Relaxed structures: In2PI

In In2PI at 1 GPa, every I atom was replaced by Cl or Br. Each began in the structure of In2PI, and the atoms and the lattice relaxed at 1 GPa within its symmetry.

In2PCl (P-6m2), at 1 GPa, relaxed in rev-vdW-DF2 (VASP):
{"group": "P-6m2", "cell": {"a": 4.151, "c": 17.114}, "sites": [["Cl", "2i", "2/3", "1/3", 0.3013], ["In", "2g", 0, 0, 0.3889], ["In", "2i", "2/3", "1/3", 0.1006], ["P", "2g", 0, 0, 0.1372]]}

In2PBr (P-6m2), at 1 GPa, relaxed in rev-vdW-DF2 (VASP):
{"group": "P-6m2", "cell": {"a": 4.143, "c": 17.996}, "sites": [["Br", "2i", "2/3", "1/3", 0.2966], ["In", "2g", 0, 0, 0.3927], ["In", "2i", "2/3", "1/3", 0.0963], ["P", "2g", 0, 0, 0.1319]]}
